Relaxed structures: MgScZn3

One point defect at a time was put into MgScZn3: Zn vacancy (3-fold site); Mg-on-Zn antisite (3-fold site); Sc interstitial. The perfect cell has 40 atoms. Its lattice was held, and the atoms relaxed.

A neutral Zn vacancy (3-fold site) in MgScZn3 (P21/m), 40-atom cell, relaxed in r2SCAN:
39
Lattice="-6.3444 0 4.3419 -6.3444 0 -4.3419 1.5861 -12.6028 0" pbc="T T T"
Mg -4.728 -7.075 -3.252
Zn -6.138 -9.564 -3.25
Zn -4.949 -4.281 -3.245
Sc -6.368 -1.677 -3.23
Sc -4.708 -11.046 -1.085
Sc -1.552 -10.621 -1.085
Sc -7.901 -10.546 -1.085
Zn -6.078 -8.321 -1.085
Zn -3.305 -8.251 -1.085
Zn -9.679 -8.222 -1.085
Mg -6.367 -5.522 -1.085
Mg -9.525 -5.29 -1.085
Mg -3.196 -5.283 -1.085
Zn -7.788 -3.053 -1.085
Zn -1.442 -3.08 -1.085
Zn -4.971 -2.989 -1.085
Zn -10.988 -0.597 -1.085
Zn -8.248 -0.618 -1.085
Zn -1.555 -0.619 -1.085
Sc -3.197 -1.986 1.038
Zn -9.291 -12.004 1.098
Zn -6.548 -12.008 1.09
Zn -2.947 -12.004 1.073
Zn -0.203 -12.008 1.081
Zn -6.138 -9.564 1.079
Zn -9.662 -9.546 1.097
Zn -3.318 -9.546 1.074
Mg -7.911 -7.322 1.077
Mg -1.567 -7.322 1.094
Mg -4.728 -7.075 1.081
Zn -7.802 -4.376 1.079
Zn -1.457 -4.376 1.092
Zn -4.949 -4.281 1.074
Sc -9.542 -1.986 1.133
Sc -6.368 -1.677 1.059
Sc -4.726 -10.875 3.256
Zn -6.154 -8.293 3.256
Mg -6.372 -5.511 3.256
Zn -4.93 -3.036 3.256

A neutral Zn vacancy (3-fold site) in MgScZn3 (P21/m), 40-atom cell, relaxed in PBEsol:
39
Lattice="-6.2611 -0.0001 4.3271 -6.2611 -0.0001 -4.3271 1.5651 -12.5647 0" pbc="T T T"
Zn -6.078 -9.536 -3.239
Mg -4.667 -7.057 -3.24
Zn -4.863 -4.264 -3.233
Sc -6.283 -1.684 -3.212
Sc -4.649 -11.004 -1.082
Sc -1.536 -10.613 -1.082
Sc -7.798 -10.538 -1.082
Zn -6.016 -8.296 -1.082
Zn -9.543 -8.211 -1.082
Zn -3.243 -8.234 -1.082
Mg -6.28 -5.491 -1.082
Mg -9.4 -5.29 -1.082
Mg -3.151 -5.277 -1.082
Zn -1.433 -3.066 -1.082
Zn -7.714 -3.04 -1.082
Zn -4.878 -2.958 -1.082
Zn -10.869 -0.594 -1.082
Zn -8.136 -0.613 -1.082
Zn -1.515 -0.616 -1.082
Sc -3.151 -1.959 1.033
Sc -6.283 -1.684 1.049
Zn -9.189 -11.977 1.103
Zn -6.44 -11.971 1.087
Zn -2.928 -11.977 1.061
Zn -0.178 -11.971 1.077
Zn -9.521 -9.525 1.093
Zn -6.078 -9.536 1.075
Zn -3.26 -9.525 1.07
Mg -7.809 -7.287 1.067
Mg -1.548 -7.287 1.097
Mg -4.667 -7.057 1.077
Zn -7.712 -4.355 1.076
Zn -1.451 -4.355 1.088
Zn -4.863 -4.264 1.07
Sc -9.412 -1.959 1.131
Sc -4.673 -10.833 3.245
Zn -6.102 -8.271 3.245
Mg -6.287 -5.491 3.245
Zn -4.841 -3.023 3.245

A neutral Mg-on-Zn antisite (3-fold site) in MgScZn3 (P21/m), 40-atom cell, relaxed in r2SCAN:
40
Lattice="-6.3444 0 4.3419 -6.3444 0 -4.3419 1.5861 -12.6028 0" pbc="T T T"
Zn -6.341 -12 -3.257
Zn -6.345 -9.521 -3.257
Mg -4.759 -7.191 -3.256
Zn -4.759 -4.372 -3.262
Sc -6.364 -1.897 -3.339
Sc -7.929 -10.729 -1.085
Sc -4.779 -10.675 -1.085
Sc -1.565 -10.668 -1.085
Zn -9.512 -8.233 -1.085
Zn -6.37 -8.24 -1.085
Zn -3.179 -8.233 -1.085
Mg -6.339 -5.454 -1.085
Mg -9.497 -5.397 -1.085
Mg -3.182 -5.448 -1.085
Zn -4.761 -3.153 -1.085
Zn -7.812 -3.076 -1.085
Zn -1.707 -3.074 -1.085
Zn -7.893 -0.599 -1.085
Mg -4.755 -0.627 -1.085
Zn -1.628 -0.598 -1.085
Zn -9.52 -11.963 1.039
Sc -9.498 -1.896 1.003
Zn -6.341 -12 1.086
Zn -3.175 -11.963 1.132
Zn -9.515 -9.509 1.081
Zn -6.345 -9.521 1.086
Zn -3.171 -9.509 1.09
Mg -7.928 -7.185 1.097
Mg -4.759 -7.191 1.085
Mg -1.584 -7.185 1.074
Zn -7.931 -4.362 1.087
Zn -4.759 -4.372 1.091
Zn -1.587 -4.362 1.084
Sc -6.364 -1.897 1.168
Sc -3.154 -1.896 1.168
Sc -4.758 -10.723 3.256
Zn -6.314 -8.23 3.256
Mg -6.362 -5.397 3.256
Zn -4.758 -3.103 3.256
Zn -4.757 -0.607 3.256

A neutral Mg-on-Zn antisite (3-fold site) in MgScZn3 (P21/m), 40-atom cell, relaxed in PBEsol:
40
Lattice="-6.2611 -0.0001 4.3271 -6.2611 -0.0001 -4.3271 1.5651 -12.5647 0" pbc="T T T"
Zn -4.693 -4.352 -3.252
Sc -6.279 -1.886 -3.325
Zn -6.261 -11.965 -3.246
Zn -6.263 -9.498 -3.246
Mg -4.7 -7.166 -3.245
Sc -7.826 -10.7 -1.082
Sc -4.718 -10.65 -1.082
Sc -1.545 -10.641 -1.082
Zn -9.389 -8.217 -1.082
Zn -6.292 -8.223 -1.082
Zn -3.139 -8.217 -1.082
Mg -9.371 -5.384 -1.082
Mg -6.255 -5.441 -1.082
Mg -3.136 -5.434 -1.082
Zn -7.704 -3.06 -1.082
Zn -4.698 -3.14 -1.082
Zn -1.684 -3.057 -1.082
Zn -7.807 -0.596 -1.082
Mg -4.69 -0.623 -1.082
Zn -1.587 -0.594 -1.082
Zn -9.394 -11.928 1.034
Sc -9.372 -1.887 1.001
Zn -6.261 -11.965 1.082
Zn -3.133 -11.928 1.13
Zn -9.392 -9.486 1.077
Zn -6.263 -9.498 1.082
Zn -3.131 -9.486 1.086
Mg -7.827 -7.16 1.093
Mg -4.7 -7.166 1.082
Mg -1.566 -7.16 1.07
Zn -4.693 -4.352 1.089
Zn -7.821 -4.342 1.083
Zn -1.56 -4.342 1.081
Sc -6.279 -1.886 1.162
Sc -3.111 -1.887 1.162
Sc -4.698 -10.695 3.245
Zn -6.234 -8.213 3.245
Mg -6.276 -5.384 3.245
Zn -4.696 -3.086 3.245
Zn -4.695 -0.606 3.245

A neutral Sc interstitial in MgScZn3 (P21/m), 40-atom cell, relaxed in r2SCAN:
41
Lattice="-6.3444 0 4.3419 -6.3444 0 -4.3419 1.5861 -12.6028 0" pbc="T T T"
Zn -6.17 -9.585 -3.256
Mg -4.807 -7.08 -3.256
Sc -6.63 -4.39 -3.256
Sc -6.333 -1.451 -3.256
Mg -2.965 -5.609 -1.265
Zn -5.006 -3.083 -1.207
Sc -4.739 -10.985 -1.087
Sc -7.91 -10.561 -1.058
Sc -1.566 -10.561 -1.113
Zn -9.701 -8.333 -1.069
Zn -6.087 -8.349 -1.08
Zn -3.357 -8.333 -1.102
Zn -7.788 -3.077 -1.146
Zn -10.881 -0.613 -1.095
Zn -8.142 -0.602 -1.085
Zn -4.537 -0.613 -1.075
Zn -1.798 -0.602 -1.086
Zn -1.443 -3.077 -1.025
Mg -9.309 -5.609 -0.906
Mg -6.229 -5.679 -0.731
Zn -9.235 -11.956 1.085
Zn -6.538 -11.964 1.085
Zn -2.957 -11.987 1.085
Zn -0.272 -11.974 1.085
Zn -9.775 -9.582 1.085
Zn -6.037 -9.579 1.085
Zn -3.26 -9.578 1.085
Mg -7.907 -7.552 1.085
Mg -1.514 -7.36 1.085
Mg -4.524 -7.136 1.085
Zn -2.829 -4.704 1.085
Zn -10.419 -4.385 1.085
Zn -7.831 -4.265 1.085
Zn -5.147 -4.101 1.085
Sc -3.196 -1.955 1.085
Sc -9.484 -1.852 1.085
Sc -6.359 -1.599 1.085
Mg -6.229 -5.679 2.901
Sc -4.739 -10.985 3.258
Zn -6.087 -8.349 3.251
Zn -5.006 -3.083 3.378

A neutral Sc interstitial in MgScZn3 (P21/m), 40-atom cell, relaxed in PBEsol:
41
Lattice="-6.2611 -0.0001 4.3271 -6.2611 -0.0001 -4.3271 1.5651 -12.5647 0" pbc="T T T"
Zn -6.115 -9.557 -3.245
Mg -4.74 -7.053 -3.245
Sc -6.515 -4.371 -3.245
Sc -6.254 -1.461 -3.245
Mg -2.943 -5.597 -1.247
Zn -7.713 -3.075 -1.156
Zn -4.914 -3.077 -1.2
Sc -4.676 -10.944 -1.089
Sc -1.544 -10.55 -1.118
Zn -9.557 -8.312 -1.069
Zn -6.019 -8.332 -1.077
Zn -3.296 -8.312 -1.095
Zn -10.758 -0.612 -1.093
Zn -8.017 -0.603 -1.082
Zn -4.497 -0.612 -1.071
Zn -1.756 -0.603 -1.082
Sc -7.805 -10.55 -1.045
Zn -1.452 -3.075 -1.008
Mg -9.204 -5.597 -0.917
Mg -6.165 -5.665 -0.744
Zn -2.949 -11.952 1.082
Zn -9.132 -11.924 1.082
Zn -6.422 -11.936 1.082
Zn -0.258 -11.94 1.082
Zn -9.647 -9.554 1.082
Zn -5.953 -9.558 1.082
Zn -3.188 -9.547 1.082
Mg -7.803 -7.531 1.082
Mg -1.489 -7.311 1.082
Mg -4.474 -7.11 1.082
Zn -2.777 -4.647 1.082
Zn -10.246 -4.358 1.082
Zn -7.713 -4.241 1.082
Zn -5.097 -4.095 1.082
Sc -3.158 -1.93 1.082
Sc -9.364 -1.828 1.082
Sc -6.278 -1.609 1.082
Mg -6.165 -5.665 2.908
Zn -6.019 -8.332 3.241
Sc -4.676 -10.944 3.252
Zn -4.914 -3.077 3.364
